Cubic Ba2PtFeZn6 from first principles

Ba2PtFeZn6 was built from Ba2PtNiZn6 (Fm-3m) by replacing Ni by Fe.

We optimised the atoms and lattice with plane-wave r2SCAN in VASP, keeping the symmetry. For comparison we relaxed it with the machine-learned potential SevenNet-l3i5.

Computing times, on virtual CPUs of a shared Intel Xeon server
Method | k-points | One run
r2SCAN (VASP) | 6×6×6 | not given
r2SCAN (GPAW) | 6×6×6 | 4.9 min on 8 CPUs
TASK (VASP) | 6×6×6 | not given
SevenNet-l3i5 | n/a | under 1 s on 1 CPU
PBEsol+DMFT (w2dynamics) | 8×8×8 | not given
One run is the wall time to compute the 10-atom cell from scratch, at fixed geometry with those k-points, plus any analysis of its bands, orbitals and charges, which differs between methods. DMFT's k-points and times are for primitive cells, which can have fewer atoms, and one run covers its bands and all the iterations of its loop.

A machine-learned potential finds that this structure, once disturbed, distorts and gains at least 23 meV per atom. In a related crystal, the density of states at E_F still moved on a denser k-mesh. The properties listed below are for a state with no moment on Fe. The density of states is a broadened average over interpolated bands, and can be 20% or more from the value at the Fermi level itself.

data_Ba2PtFeZn6
_symmetry_space_group_name_H-M 'Fm-3m'
_symmetry_Int_Tables_number 225
_cell_length_a 9.62
_cell_length_b 9.62
_cell_length_c 9.62
_cell_angle_alpha 90
_cell_angle_beta 90
_cell_angle_gamma 90
loop_
_atom_site_label
_atom_site_fract_x
_atom_site_fract_y
_atom_site_fract_z
Fe1 0 0 0
Zn1 0 0 0.2404
Ba1 0.25 0.25 0.25
Pt1 0 0 0.5

At 0 K, SevenNet-l3i5 finds it unstable, with imaginary vibration at the zone centre (down to 40i cm⁻¹).

Formation energy (eV/atom): r2SCAN gives −0.219, SevenNet-l3i5 gives −0.197
Volume per atom (Å³): r2SCAN gives 22.26, SevenNet-l3i5 gives 22.89
Density of states at E_F (states/eV per atom): r2SCAN gives 0.49

It has no band gap in r2SCAN, and the states at the Fermi level are mainly Fe d and Zn p. Dynamical mean-field theory (PBEsol+DMFT in w2dynamics; U = 6.6 eV and J = 0.82 eV on Fe d) describes the paramagnet at 600 K. Such results depend on U and J. The paramagnet is a Fermi liquid. It has a mass enhancement of 1.1 and no large unscreened d moment.